Relaxed structures: AgCu5

Films of AgCu5 with (110) faces were cut to different thicknesses. Each has the bulk's composition, and bare surfaces. Indices refer to the conventional cell of the ordered crystal (Amm2). On the hexagonal axes of the simpler crystal in which Cu and Ag aren't told apart, (110) is of the type {11-22}. The in-plane lattice was held at the bulk's, and all atoms relaxed.

The (110) surface of AgCu5 (Amm2), 4.4 Å film, relaxed in r2SCAN:
24
Lattice="13.5164 0 0 0 4.9838 0 0 0 16.3269" pbc="T T F"
Cu 11.199 0.932 6.629
Ag 5.871 3.249 6.562
Cu 10.298 3.316 6.595
Cu 1.662 2.95 6.714
Cu 2.188 0.489 6.769
Cu 6.657 0.768 6.796
Ag 12.753 3.815 7.133
Cu 0.001 1.305 7.537
Cu 8.918 1.523 7.486
Cu 4.375 1.256 7.628
Cu 8.178 4.028 7.565
Cu 3.659 3.751 7.765
Cu 10.417 4.67 8.562
Cu 11.133 2.181 8.699
Cu 2.16 1.914 8.841
Cu 6.759 2.132 8.79
Cu 1.42 4.393 8.762
Ag 5.994 4.606 9.194
Cu 13.416 2.67 9.531
Cu 8.42 0.487 9.613
Cu 8.947 2.948 9.557
Cu 3.54 0.121 9.732
Cu 4.441 2.506 9.698
Ag 12.629 0.188 9.765

The (110) surface of AgCu5 (Amm2), 4.4 Å film, relaxed in PBEsol:
24
Lattice="13.4178 0 0 0 4.9623 0 0 0 16.3269" pbc="T T F"
Cu 11.107 0.904 6.625
Ag 5.84 3.218 6.563
Cu 10.244 3.289 6.593
Cu 1.653 2.94 6.724
Cu 2.156 0.487 6.773
Cu 6.596 0.748 6.782
Ag 12.67 3.81 7.179
Cu 13.405 1.313 7.55
Cu 8.844 1.513 7.476
Cu 4.334 1.266 7.634
Cu 8.128 4.005 7.552
Cu 3.646 3.751 7.76
Cu 10.355 4.634 8.567
Cu 11.043 2.156 8.693
Cu 6.696 2.109 8.777
Cu 1.42 4.38 8.775
Cu 2.136 1.91 8.85
Ag 5.961 4.575 9.148
Cu 13.304 2.674 9.545
Cu 8.362 0.483 9.603
Cu 8.865 2.935 9.553
Cu 3.535 0.133 9.734
Cu 4.398 2.518 9.702
Ag 12.549 0.205 9.764

The (110) surface of AgCu5 (Amm2), 5.5 Å film, relaxed in r2SCAN:
30
Lattice="13.5164 0 0 0 4.9838 0 0 0 17.4358" pbc="T T F"
Ag 5.932 3.204 6.332
Cu 6.773 0.767 6.635
Cu 1.608 3.089 6.643
Cu 2.144 0.633 6.693
Cu 11.088 0.766 6.694
Cu 10.348 3.181 6.708
Ag 12.759 3.885 7.35
Cu 4.367 1.43 7.568
Cu 13.476 1.398 7.621
Cu 3.649 3.88 7.627
Cu 8.215 3.895 7.594
Cu 8.915 1.392 7.654
Cu 2.217 2.062 8.718
Cu 6.721 2.062 8.718
Cu 11.238 2.062 8.718
Cu 1.44 4.554 8.718
Ag 5.888 4.554 8.718
Cu 10.377 4.554 8.718
Cu 3.649 0.244 9.808
Cu 8.215 0.229 9.842
Cu 8.915 2.733 9.782
Cu 13.476 2.726 9.815
Cu 4.367 2.695 9.867
Ag 12.759 0.24 10.086
Cu 10.348 0.943 10.728
Cu 11.088 3.358 10.741
Cu 2.144 3.492 10.742
Cu 1.608 1.035 10.793
Cu 6.773 3.358 10.801
Ag 5.932 0.92 11.104

The (110) surface of AgCu5 (Amm2), 5.5 Å film, relaxed in PBEsol:
30
Lattice="13.4178 0 0 0 4.9623 0 0 0 17.4358" pbc="T T F"
Ag 5.895 3.187 6.358
Cu 6.711 0.756 6.634
Cu 1.588 3.079 6.647
Cu 2.126 0.632 6.694
Cu 11.013 0.76 6.695
Cu 10.281 3.169 6.703
Ag 12.663 3.869 7.38
Cu 4.339 1.419 7.572
Cu 13.372 1.392 7.624
Cu 3.629 3.864 7.627
Cu 8.158 3.879 7.598
Cu 8.847 1.388 7.653
Cu 2.201 2.053 8.718
Cu 6.667 2.053 8.718
Cu 11.149 2.053 8.718
Cu 1.433 4.535 8.718
Ag 5.851 4.535 8.718
Cu 10.308 4.535 8.718
Cu 3.629 0.243 9.809
Cu 8.158 0.228 9.838
Cu 8.847 2.719 9.783
Cu 13.372 2.714 9.812
Cu 4.339 2.688 9.864
Ag 12.663 0.238 10.056
Cu 10.281 0.937 10.732
Cu 11.013 3.346 10.741
Cu 2.126 3.475 10.742
Cu 1.588 1.028 10.788
Cu 6.711 3.35 10.801
Ag 5.895 0.92 11.078

The (110) surface of AgCu5 (Amm2), 6.7 Å film, relaxed in r2SCAN:
36
Lattice="13.5164 0 0 0 4.9838 0 0 0 18.5448" pbc="T T F"
Ag 5.868 3.31 6.41
Cu 6.71 0.859 6.689
Cu 11.181 0.933 6.735
Cu 1.761 2.898 6.679
Cu 10.357 3.346 6.687
Cu 2.081 0.438 6.752
Ag 12.867 3.889 7.107
Cu 4.288 1.38 7.546
Cu 13.5 1.424 7.603
Cu 8.917 1.567 7.607
Cu 8.18 4.053 7.592
Cu 3.678 3.815 7.76
Cu 6.72 2.215 8.695
Cu 11.221 2.284 8.732
Cu 10.317 4.71 8.654
Cu 2.177 1.874 8.816
Cu 1.455 4.332 8.776
Ag 5.878 4.696 8.855
Ag 12.636 0.116 9.69
Cu 8.935 2.938 9.729
Cu 8.214 0.48 9.769
Cu 4.463 2.528 9.812
Cu 3.559 0.102 9.891
Cu 13.478 2.597 9.85
Cu 10.436 0.997 10.785
Cu 2.159 3.245 10.938
Cu 6.742 3.388 10.942
Cu 1.421 0.759 10.953
Cu 11.046 3.432 10.998
Ag 6.109 0.923 11.438
Cu 4.423 3.879 11.81
Cu 8.84 4.374 11.793
Cu 3.599 1.466 11.858
Cu 8.519 1.914 11.866
Cu 13.468 3.953 11.856
Ag 12.627 1.502 12.135

The (110) surface of AgCu5 (Amm2), 6.7 Å film, relaxed in PBEsol:
36
Lattice="13.4178 0 0 0 4.9623 0 0 0 18.5448" pbc="T T F"
Ag 5.84 3.274 6.434
Cu 6.658 0.835 6.69
Cu 11.091 0.907 6.732
Cu 1.723 2.913 6.684
Cu 10.28 3.315 6.686
Cu 2.077 0.461 6.751
Ag 12.754 3.867 7.173
Cu 4.273 1.374 7.563
Cu 13.396 1.412 7.604
Cu 8.848 1.54 7.615
Cu 8.125 4.015 7.602
Cu 3.653 3.806 7.752
Cu 6.664 2.18 8.71
Cu 11.128 2.25 8.731
Cu 10.258 4.669 8.663
Cu 2.161 1.887 8.809
Cu 1.451 4.341 8.773
Ag 5.846 4.652 8.842
Ag 12.555 0.139 9.703
Cu 8.87 2.904 9.735
Cu 8.16 0.45 9.771
Cu 4.42 2.542 9.814
Cu 13.373 2.611 9.834
Cu 3.55 0.122 9.882
Cu 10.362 0.985 10.792
Cu 1.416 0.776 10.943
Cu 2.14 3.251 10.93
Cu 6.687 3.38 10.941
Cu 10.982 3.417 10.982
Ag 6.045 0.924 11.372
Cu 4.382 3.884 11.813
Cu 8.786 4.33 11.794
Cu 3.571 1.476 11.859
Cu 8.432 1.878 11.861
Cu 13.367 3.956 11.854
Ag 12.549 1.517 12.11
